Crystal record: Pd3BiSbSe2 (C2/m)

This crystal was built from Pd3Bi2Se2 (C2/m) by replacing 50% of the Bi by Sb in an ordered pattern.

How was it computed?
VASP relaxed the cell in PBE, with PBE PAW potentials (Se, Pd, Sb, Bi_d), a 450 eV cutoff, Gaussian smearing of 0.1 eV. A copy was also relaxed with the machine-learned potential PET-OMAD-S.

Computing times, on virtual CPUs of a shared server
Method | k-points | One run
PBE (VASP) | 5×5×5 | 3 min on 4 CPUs
r2SCAN (VASP) | 5×5×5 | 2.9 min on 8 CPUs
PET-OMAD-S | n/a | under 1 s on 1 CPU
One run is the wall time to compute the 14-atom cell from scratch, at fixed geometry with those k-points, plus any analysis of its bands, orbitals and charges, which differs between methods.

The density of states is a broadened average over interpolated bands, and can be 20% or more from the value at the Fermi level itself.

Where are the atoms?
The crystal is monoclinic, C2/m (No. 12), with a = 11.975 Å, b = 8.464 Å, c = 8.422 Å, β = 133.9°. Its sites are Se 8j (0.4681, 0.207, 0.175); Pd 4f (1/4, 1/4, 1/2), 4i (0.0331, 0, 0.832), 4h (0, 0.300, 1/2); Sb 4i (0.2499, 0, 0.276); Bi 4i (0.1989, 0, 0.692).

What is known of its stability?
At 0 K, PET-OMAD-S finds no imaginary vibration at the zone centre. Its PBE energy of mixing from Pd3Bi2Se2 and Pd3Sb2Se2 in the C2/m structure is −15 meV/atom.

What does the calculation predict?
Property | PBE | PET-OMAD-S
Formation energy (eV/atom) | −0.370 | −0.389
Volume per atom (Å³) | 21.95 | 20.67
Bulk modulus (GPa) | n/a | 73
Density of states within 0.4 eV of E_F (states/eV per atom) | 0.34 | n/a

It has no band gap in PBE.